Ba2SrGe6 (Immm)

The starting structure is a calculated one from the Alexandria database (agm003502958).

How was it computed?
Our DFT code relaxed the cell in r2SCAN, with our DFT code's soft PAW datasets, plane waves to 500 eV, Gaussian smearing of 0.1 eV. A copy was also relaxed with PBEsol (our DFT code) and the machine-learned potential PET-OMat-S.

Computing times, on virtual CPUs of a shared AMD EPYC server
Method | k-points | One run
r2SCAN (our DFT code) | 7×7×7 | 2 min on 1 CPU
r2SCAN (GPAW) | 7×7×7 | not given
PBEsol (our DFT code) | 7×7×7 | 77 s on 1 CPU
r2SCAN (our DFT code, second run) | 7×7×7 | 84 s on 1 CPU
PET-OMat-S | n/a | under 1 s on 1 CPU
One run is the wall time to compute the 9-atom cell from scratch, at fixed geometry with those k-points, plus any analysis of its bands, orbitals and charges, which differs between methods.

The density of states is a broadened average over interpolated bands, and can be 20% or more from the value at the Fermi level itself.

What does the calculation predict?
Property | Method and value
Formation energy (eV/atom) | r2SCAN gives −0.528, PBEsol gives −0.463, PET-OMat-S gives −0.446
Volume per atom (Å³) | r2SCAN gives 30.61, PBEsol gives 29.22, PET-OMat-S gives 31.11
Bulk modulus (GPa) | PBEsol gives 36, PET-OMat-S gives 31
Density of states at E_F (states/eV per atom) | r2SCAN gives 0.28, PBEsol gives 0.32
Shear modulus (GPa) | PBEsol gives 13, PET-OMat-S gives 17
Debye temperature from elasticity (K) | PBEsol gives 177, PET-OMat-S gives 200
Highest phonon at Γ (cm⁻¹) | PBEsol gives 263, PET-OMat-S gives 251

It has no band gap in r2SCAN, and the states at the Fermi level are mainly Ge p.

What is known of its stability?
At 0 K, PBEsol finds no imaginary vibration at the zone centre.

Where are the atoms?
data_Ba2SrGe6
_symmetry_space_group_name_H-M 'Immm'
_symmetry_Int_Tables_number 71
_cell_length_a 4.768
_cell_length_b 7.06
_cell_length_c 16.366
_cell_angle_alpha 90
_cell_angle_beta 90
_cell_angle_gamma 90
loop_
_atom_site_label
_atom_site_fract_x
_atom_site_fract_y
_atom_site_fract_z
Ge1 0 0.3274 0
Ge2 0 0.1736 0.1323
Sr1 0.5 0 0
Ba1 0 0 0.3246